Relaxed structures from a DFT study of Cu on Zn's site in ZnO (P63mc)

They can include metastable forms and reference structures, such as a clean host or a free molecule. Learned potentials proposed many of the starting structures, and made any amorphous part.

A periodic cell (CuO36Zn35, charge +1, net moment 2 μB), relaxed in HSE06:
72
Lattice="9.7064 0 0 4.8532 8.406 0 0 0 10.4233" pbc="T T T"
Zn 6.471 1.891 0.007
Zn 8.048 4.693 0.016
Zn 11.345 4.688 0.008
Zn 6.481 7.417 0.003
Zn 9.713 7.472 0.007
Zn 12.966 7.453 0.007
O 9.704 1.895 1.844
O 3.227 1.868 1.961
O 6.479 1.873 1.97
O 4.848 4.668 1.969
O 8.079 4.677 1.979
O 11.322 4.673 1.97
O 6.465 7.476 1.969
O 9.711 7.476 1.978
O 12.951 7.487 1.969
Zn 1.63 0.924 2.597
Zn 4.853 0.938 2.608
Zn 8.076 0.935 2.606
Zn 3.235 3.737 2.612
Zn 6.461 3.742 2.618
Zn 9.698 3.775 2.609
Zn 4.852 6.529 2.611
Zn 8.09 6.548 2.614
Zn 11.329 6.546 2.614
O 1.609 0.944 4.56
O 4.863 0.942 4.584
O 8.109 0.946 4.568
O 3.234 3.736 4.586
O 6.479 3.735 4.592
O 9.713 3.732 4.571
O 4.855 6.541 4.584
O 8.096 6.542 4.587
O 11.337 6.542 4.589
Zn 3.241 1.869 5.201
Zn 6.482 1.87 5.214
Zn 9.716 1.877 5.222
Zn 4.856 4.671 5.202
Zn 8.094 4.675 5.209
Zn 11.33 4.675 5.214
Zn 6.475 7.474 5.199
Zn 9.716 7.478 5.206
Zn 12.952 7.48 5.212
O 3.235 1.856 7.19
O 6.49 1.859 7.206
O 9.724 1.869 7.21
O 4.85 4.66 7.184
O 8.098 4.66 7.197
O 11.314 4.663 7.206
O 6.474 7.464 7.183
O 9.712 7.47 7.188
O 12.949 7.483 7.205
Zn 1.635 0.912 7.795
Zn 4.86 0.928 7.801
Zn 8.107 0.937 7.794
Zn 3.236 3.728 7.804
Zn 6.467 3.738 7.805
Zn 9.704 3.736 7.814
Zn 4.859 6.523 7.802
Zn 8.096 6.534 7.801
Zn 11.327 6.539 7.803
O 1.592 0.903 9.813
O 4.881 0.934 9.792
O 8.191 0.989 9.838
O 3.216 3.718 9.79
O 6.47 3.734 9.789
O 4.855 6.53 9.787
O 8.109 6.535 9.786
O 11.342 6.549 9.795
O 9.676 3.69 9.856
Zn 3.26 1.86 10.418
Cu 9.776 1.887 10.391
Zn 4.842 4.657 10.418

A periodic cell (CuO36Zn35, net moment 1 μB), relaxed in HSE06:
72
Lattice="9.7064 0 0 4.8532 8.406 0 0 0 10.4233" pbc="T T T"
Cu 9.715 1.898 0.03
Zn 8.082 4.676 0.006
Zn 11.336 4.673 0.004
O 9.719 1.899 1.928
O 3.241 1.872 1.972
O 6.479 1.872 1.971
O 4.856 4.669 1.975
O 8.085 4.679 1.983
O 11.334 4.681 1.982
O 6.47 7.478 1.975
O 9.71 7.475 1.976
O 12.952 7.482 1.973
Zn 1.623 0.939 2.591
Zn 4.859 0.937 2.599
Zn 8.099 0.944 2.588
Zn 3.238 3.736 2.608
Zn 6.472 3.737 2.608
Zn 9.71 3.761 2.602
Zn 4.856 6.536 2.602
Zn 8.089 6.547 2.607
Zn 11.332 6.55 2.605
O 1.618 0.941 4.571
O 4.863 0.938 4.578
O 8.104 0.942 4.567
O 3.24 3.738 4.587
O 6.479 3.739 4.586
O 9.714 3.74 4.579
O 4.86 6.538 4.579
O 8.096 6.542 4.585
O 11.332 6.543 4.584
Zn 3.242 1.868 5.204
Zn 6.483 1.869 5.203
Zn 9.716 1.877 5.215
Zn 4.859 4.673 5.209
Zn 8.098 4.673 5.214
Zn 11.33 4.675 5.215
Zn 6.476 7.478 5.202
Zn 9.715 7.477 5.209
Zn 12.953 7.48 5.201
O 3.236 1.861 7.183
O 6.476 1.863 7.181
O 9.713 1.868 7.195
O 4.855 4.662 7.187
O 8.097 4.663 7.194
O 11.322 4.662 7.195
O 6.474 7.466 7.181
O 9.711 7.47 7.188
O 12.946 7.466 7.179
Zn 1.622 0.923 7.824
Zn 4.856 0.932 7.815
Zn 8.092 0.926 7.813
Zn 3.236 3.728 7.815
Zn 6.474 3.73 7.813
Zn 9.708 3.73 7.84
Zn 4.856 6.531 7.811
Zn 8.092 6.534 7.816
Zn 11.327 6.534 7.815
O 1.631 0.908 9.797
O 4.86 0.933 9.793
O 8.088 0.917 9.782
O 3.238 3.731 9.794
O 6.478 3.73 9.793
O 9.705 3.741 9.832
O 4.858 6.526 9.79
O 8.097 6.535 9.793
O 11.331 6.535 9.793
Zn 3.233 1.859 10.414
Zn 6.487 1.861 10.411
Zn 4.859 4.661 10.418
Zn 6.474 7.461 10.417
Zn 9.714 7.472 10.417
Zn 12.952 7.47 10.413

A periodic cell (CuO36Zn35, charge -1), relaxed in HSE06:
72
Lattice="9.7064 0 0 4.8532 8.406 0 0 0 10.4233" pbc="T T T"
Zn 4.854 4.675 0.001
Cu 9.871 1.889 0.068
O 3.24 1.864 1.982
O 6.457 1.868 1.982
O 4.849 4.669 1.984
O 8.078 4.674 1.981
O 11.325 4.675 1.982
O 6.472 7.461 1.982
O 9.705 7.469 1.973
O 12.934 7.461 1.981
O 9.692 1.866 2.124
Zn 1.605 0.935 2.583
Zn 4.85 0.929 2.598
Zn 8.082 0.931 2.587
Zn 3.226 3.73 2.595
Zn 6.47 3.73 2.599
Zn 9.701 3.728 2.584
Zn 4.847 6.542 2.597
Zn 8.088 6.535 2.595
Zn 11.32 6.535 2.598
O 1.637 0.925 4.583
O 4.859 0.931 4.581
O 8.074 0.926 4.586
O 3.241 3.74 4.578
O 6.469 3.738 4.582
O 9.71 3.756 4.584
O 4.854 6.537 4.579
O 8.098 6.54 4.578
O 11.326 6.542 4.582
Zn 3.243 1.87 5.202
Zn 6.476 1.869 5.214
Zn 9.709 1.87 5.158
Zn 4.856 4.673 5.212
Zn 8.092 4.673 5.206
Zn 11.327 4.673 5.207
Zn 6.477 7.47 5.201
Zn 9.712 7.473 5.218
Zn 12.944 7.476 5.214
O 9.712 1.869 7.131
O 3.25 1.873 7.171
O 6.473 1.871 7.184
O 4.854 4.671 7.187
O 8.083 4.673 7.176
O 11.333 4.675 7.177
O 6.473 7.457 7.169
O 9.71 7.472 7.194
O 12.944 7.471 7.183
Zn 1.609 0.938 7.802
Zn 4.857 0.938 7.836
Zn 8.113 0.948 7.846
Zn 3.232 3.733 7.82
Zn 6.474 3.734 7.823
Zn 9.707 3.717 7.824
Zn 4.854 6.543 7.823
Zn 8.088 6.534 7.835
Zn 11.331 6.536 7.838
O 1.737 0.862 9.722
O 9.705 3.835 9.748
O 4.869 0.944 9.806
O 8.049 0.913 9.771
O 3.249 3.743 9.793
O 6.463 3.745 9.797
O 4.857 6.531 9.795
O 8.093 6.534 9.804
O 11.34 6.54 9.807
Zn 3.225 1.868 10.415
Zn 6.516 1.867 10.415
Zn 8.105 4.651 10.415
Zn 11.313 4.652 10.414
Zn 6.469 7.484 10.417
Zn 9.715 7.475 10.406
Zn 12.962 7.514 10.414

A periodic cell (CuO36Zn35, charge -3), relaxed in HSE06:
72
Lattice="9.7064 0 0 4.8532 8.406 0 0 0 10.4233" pbc="T T T"
Zn 3.208 1.863 0
Zn 6.502 1.863 0.002
Zn 4.863 4.668 0.009
Zn 8.104 4.656 0.002
Zn 11.324 4.657 0.001
Zn 6.462 7.504 0.001
Zn 12.96 7.492 0.004
Cu 9.646 1.975 0.093
O 3.252 1.866 1.987
O 6.473 1.864 1.988
O 4.863 4.667 1.987
O 8.095 4.67 1.987
O 11.337 4.67 1.986
O 6.482 7.459 1.988
O 9.715 7.47 1.976
O 12.948 7.458 1.989
O 9.72 1.852 2.147
Zn 1.633 0.924 2.604
Zn 4.861 0.929 2.609
Zn 8.095 0.925 2.601
Zn 3.242 3.729 2.608
Zn 6.483 3.729 2.607
Zn 9.716 3.723 2.597
Zn 4.863 6.537 2.611
Zn 8.1 6.535 2.606
Zn 11.328 6.534 2.606
O 1.641 0.921 4.599
O 4.858 0.928 4.591
O 8.076 0.92 4.596
O 3.244 3.732 4.587
O 6.473 3.732 4.586
O 9.712 3.75 4.595
O 4.859 6.533 4.591
O 8.096 6.54 4.588
O 11.325 6.54 4.587
Zn 3.243 1.865 5.225
Zn 6.476 1.865 5.22
Zn 9.712 1.863 5.167
Zn 4.86 4.668 5.219
Zn 8.092 4.671 5.21
Zn 11.332 4.671 5.21
Zn 6.478 7.469 5.225
Zn 9.711 7.47 5.229
Zn 12.946 7.468 5.219
O 9.714 1.87 7.144
O 3.245 1.87 7.196
O 6.472 1.87 7.191
O 4.861 4.67 7.195
O 8.086 4.678 7.18
O 11.343 4.677 7.181
O 6.477 7.472 7.196
O 9.713 7.473 7.206
O 12.951 7.466 7.19
Zn 4.859 0.939 7.847
Zn 8.113 0.942 7.831
Zn 3.24 3.735 7.83
Zn 6.482 3.734 7.826
Zn 9.713 3.725 7.806
Zn 4.86 6.54 7.831
Zn 8.089 6.536 7.846
Zn 11.335 6.536 7.843
Zn 1.603 0.946 7.85
O 9.715 3.864 9.729
O 1.673 0.904 9.777
O 4.854 0.943 9.816
O 8.017 0.884 9.757
O 3.251 3.74 9.803
O 6.471 3.736 9.8
O 4.858 6.527 9.804
O 8.083 6.542 9.815
O 11.337 6.539 9.813
Zn 9.711 7.473 10.413

A periodic cell (CuO36Zn35, charge +1, net moment 2 μB), relaxed in DD-RSH-CAM:
72
Lattice="9.7064 0 0 4.8532 8.406 0 0 0 10.4233" pbc="T T T"
Zn 3.259 1.861 0.001
Zn 6.452 1.917 0.027
Zn 8.05 4.689 0.016
Zn 11.335 4.685 0.005
Zn 6.478 7.423 0.011
Zn 12.976 7.425 0.027
Zn 9.718 7.475 0.008
O 9.703 1.873 1.842
O 3.232 1.863 1.97
O 6.474 1.873 1.981
O 4.844 4.666 1.974
O 8.077 4.674 1.982
O 11.318 4.671 1.971
O 6.469 7.462 1.98
O 9.708 7.473 1.981
O 12.946 7.474 1.98
Zn 1.627 0.917 2.589
Zn 4.853 0.932 2.612
Zn 8.082 0.931 2.596
Zn 3.23 3.733 2.607
Zn 6.46 3.743 2.618
Zn 9.696 3.756 2.591
Zn 4.854 6.527 2.616
Zn 8.094 6.542 2.615
Zn 11.322 6.54 2.614
O 1.617 0.939 4.559
O 4.86 0.94 4.588
O 8.108 0.945 4.569
O 3.233 3.734 4.583
O 6.474 3.739 4.592
O 9.711 3.732 4.562
O 4.857 6.539 4.59
O 8.096 6.541 4.588
O 11.334 6.54 4.59
Zn 3.24 1.869 5.206
Zn 6.479 1.872 5.205
Zn 9.723 1.877 5.208
Zn 4.852 4.669 5.208
Zn 8.094 4.674 5.203
Zn 11.327 4.672 5.208
Zn 6.476 7.473 5.201
Zn 9.714 7.476 5.207
Zn 12.95 7.477 5.205
O 3.24 1.855 7.197
O 6.494 1.862 7.201
O 9.732 1.877 7.198
O 4.849 4.664 7.191
O 8.093 4.667 7.19
O 11.316 4.672 7.201
O 6.476 7.465 7.186
O 9.714 7.471 7.19
O 12.952 7.488 7.202
Zn 8.119 0.947 7.748
Zn 1.633 0.913 7.794
Zn 4.867 0.928 7.804
Zn 3.233 3.729 7.804
Zn 6.47 3.74 7.804
Zn 9.701 3.746 7.8
Zn 4.86 6.529 7.805
Zn 8.097 6.537 7.804
Zn 11.331 6.545 7.805
O 1.582 0.906 9.818
O 4.886 0.94 9.798
O 8.196 0.996 9.833
O 3.213 3.719 9.792
O 6.462 3.744 9.789
O 9.664 3.695 9.834
O 4.859 6.523 9.791
O 8.107 6.539 9.793
O 11.348 6.553 9.799
Cu 9.808 1.915 10.401
Zn 4.835 4.657 10.421

A periodic cell (CuO36Zn35, net moment 1 μB), relaxed in DD-RSH-CAM:
72
Lattice="9.7064 0 0 4.8532 8.406 0 0 0 10.4233" pbc="T T T"
Cu 9.716 1.904 0.036
Zn 8.088 4.676 0
O 9.715 1.886 1.946
O 3.239 1.871 1.972
O 6.479 1.871 1.973
O 4.856 4.67 1.974
O 8.088 4.678 1.98
O 11.332 4.679 1.979
O 6.471 7.479 1.975
O 9.71 7.475 1.976
O 12.95 7.481 1.976
Zn 1.622 0.939 2.6
Zn 4.858 0.938 2.599
Zn 8.097 0.942 2.601
Zn 3.237 3.737 2.606
Zn 6.474 3.737 2.606
Zn 9.71 3.751 2.602
Zn 4.857 6.538 2.602
Zn 8.089 6.545 2.605
Zn 11.331 6.546 2.604
O 1.62 0.94 4.582
O 4.863 0.938 4.58
O 8.101 0.939 4.581
O 3.241 3.739 4.586
O 6.477 3.739 4.586
O 9.715 3.74 4.581
O 4.86 6.538 4.581
O 8.097 6.542 4.585
O 11.332 6.543 4.584
Zn 3.243 1.869 5.203
Zn 6.481 1.871 5.204
Zn 9.715 1.877 5.215
Zn 4.859 4.673 5.207
Zn 8.097 4.673 5.208
Zn 11.331 4.675 5.209
Zn 6.476 7.476 5.201
Zn 9.714 7.477 5.207
Zn 12.952 7.476 5.203
O 3.238 1.862 7.183
O 6.475 1.864 7.184
O 9.713 1.869 7.2
O 4.856 4.662 7.187
O 8.092 4.665 7.19
O 11.328 4.665 7.19
O 6.474 7.465 7.182
O 9.711 7.47 7.188
O 12.946 7.467 7.184
Zn 1.625 0.923 7.818
Zn 4.856 0.931 7.813
Zn 8.09 0.927 7.811
Zn 3.238 3.729 7.814
Zn 6.474 3.731 7.813
Zn 9.709 3.74 7.825
Zn 4.857 6.53 7.81
Zn 8.093 6.534 7.814
Zn 11.327 6.534 7.813
O 1.626 0.913 9.793
O 4.86 0.931 9.793
O 8.095 0.921 9.785
O 3.238 3.732 9.796
O 6.48 3.729 9.795
O 9.706 3.738 9.815
O 4.858 6.53 9.791
O 8.096 6.537 9.793
O 11.332 6.537 9.793
Zn 3.235 1.86 10.412
Zn 6.484 1.859 10.412
Zn 4.86 4.662 10.416
Zn 11.331 4.673 10.422
Zn 6.476 7.463 10.416
Zn 9.714 7.47 10.416
Zn 12.95 7.47 10.415

A periodic cell (CuO36Zn35, charge -1), relaxed in DD-RSH-CAM:
72
Lattice="9.7064 0 0 4.8532 8.406 0 0 0 10.4233" pbc="T T T"
Cu 9.802 1.884 0.049
O 3.242 1.867 1.982
O 6.465 1.871 1.981
O 4.852 4.668 1.981
O 8.083 4.672 1.983
O 11.329 4.674 1.983
O 6.471 7.465 1.982
O 9.707 7.47 1.973
O 12.942 7.464 1.982
O 9.705 1.867 2.152
Zn 1.617 0.933 2.598
Zn 4.855 0.931 2.593
Zn 8.088 0.933 2.592
Zn 3.231 3.732 2.596
Zn 6.472 3.733 2.598
Zn 9.706 3.735 2.596
Zn 4.852 6.539 2.598
Zn 8.089 6.537 2.592
Zn 11.324 6.539 2.594
O 1.639 0.925 4.595
O 4.858 0.931 4.577
O 8.076 0.927 4.591
O 3.24 3.739 4.579
O 6.471 3.739 4.581
O 9.71 3.757 4.594
O 4.856 6.537 4.58
O 8.096 6.54 4.576
O 11.325 6.542 4.578
Zn 3.244 1.869 5.208
Zn 6.474 1.869 5.21
Zn 9.71 1.87 5.167
Zn 4.855 4.672 5.211
Zn 8.092 4.674 5.209
Zn 11.328 4.675 5.21
Zn 6.477 7.47 5.208
Zn 9.71 7.473 5.215
Zn 12.944 7.474 5.211
O 9.712 1.868 7.148
O 3.251 1.875 7.179
O 6.469 1.875 7.18
O 4.856 4.67 7.188
O 8.08 4.672 7.179
O 11.338 4.674 7.181
O 6.473 7.457 7.177
O 9.709 7.472 7.193
O 12.948 7.463 7.181
Zn 1.614 0.936 7.807
Zn 4.859 0.937 7.83
Zn 8.105 0.941 7.827
Zn 3.236 3.734 7.818
Zn 6.475 3.734 7.819
Zn 9.708 3.724 7.817
Zn 4.855 6.54 7.819
Zn 8.089 6.534 7.83
Zn 11.331 6.537 7.83
O 1.739 0.867 9.732
O 8.008 0.886 9.749
O 9.711 3.857 9.741
O 4.864 0.94 9.801
O 3.247 3.741 9.796
O 6.47 3.741 9.797
O 4.859 6.532 9.796
O 8.094 6.537 9.8
O 11.338 6.538 9.801
Zn 3.233 1.866 10.414
Zn 6.502 1.864 10.412
Zn 4.859 4.671 10.42
Zn 8.106 4.66 10.414
Zn 11.318 4.663 10.414
Zn 6.474 7.483 10.414
Zn 9.716 7.474 10.403
Zn 12.954 7.498 10.413

A periodic cell (CuO36Zn35, charge -3), relaxed in DD-RSH-CAM:
72
Lattice="9.7064 0 0 4.8532 8.406 0 0 0 10.4233" pbc="T T T"
Zn 3.218 1.865 -0.001
Zn 6.49 1.861 0
Zn 4.864 4.669 0.006
Zn 6.465 7.497 0.001
Zn 12.956 7.49 0.002
Cu 9.661 1.949 0.076
O 3.248 1.865 1.989
O 6.476 1.865 1.988
O 4.862 4.667 1.986
O 8.095 4.668 1.987
O 11.336 4.669 1.986
O 6.481 7.462 1.99
O 9.715 7.47 1.978
O 12.948 7.46 1.989
O 9.715 1.862 2.16
Zn 1.626 0.928 2.607
Zn 4.861 0.93 2.607
Zn 8.098 0.926 2.606
Zn 3.242 3.729 2.608
Zn 6.481 3.729 2.608
Zn 9.716 3.728 2.61
Zn 4.862 6.537 2.61
Zn 8.098 6.534 2.604
Zn 11.329 6.534 2.605
O 1.64 0.922 4.603
O 4.859 0.929 4.591
O 8.078 0.92 4.6
O 3.244 3.733 4.589
O 6.474 3.732 4.588
O 9.713 3.752 4.606
O 4.86 6.533 4.592
O 8.096 6.539 4.587
O 11.327 6.539 4.587
Zn 3.244 1.865 5.221
Zn 6.476 1.865 5.218
Zn 9.712 1.863 5.171
Zn 4.861 4.667 5.217
Zn 8.091 4.672 5.212
Zn 11.334 4.672 5.212
Zn 6.479 7.469 5.222
Zn 9.712 7.47 5.224
Zn 12.947 7.467 5.218
O 3.246 1.872 7.193
O 6.47 1.872 7.19
O 9.713 1.872 7.151
O 4.861 4.67 7.195
O 8.085 4.677 7.183
O 11.342 4.676 7.183
O 6.476 7.469 7.193
O 9.713 7.472 7.203
O 12.95 7.465 7.19
Zn 1.607 0.944 7.845
Zn 4.859 0.938 7.841
Zn 8.108 0.941 7.83
Zn 3.24 3.736 7.83
Zn 6.48 3.735 7.827
Zn 9.713 3.729 7.815
Zn 4.859 6.539 7.83
Zn 8.09 6.536 7.841
Zn 11.334 6.536 7.84
O 9.711 3.874 9.739
O 1.704 0.888 9.769
O 4.853 0.938 9.811
O 7.995 0.878 9.754
O 3.25 3.742 9.806
O 6.474 3.737 9.804
O 4.857 6.528 9.805
O 8.086 6.547 9.811
O 11.335 6.541 9.811
Zn 8.102 4.668 10.422
Zn 11.324 4.663 10.421
Zn 9.713 7.473 10.413
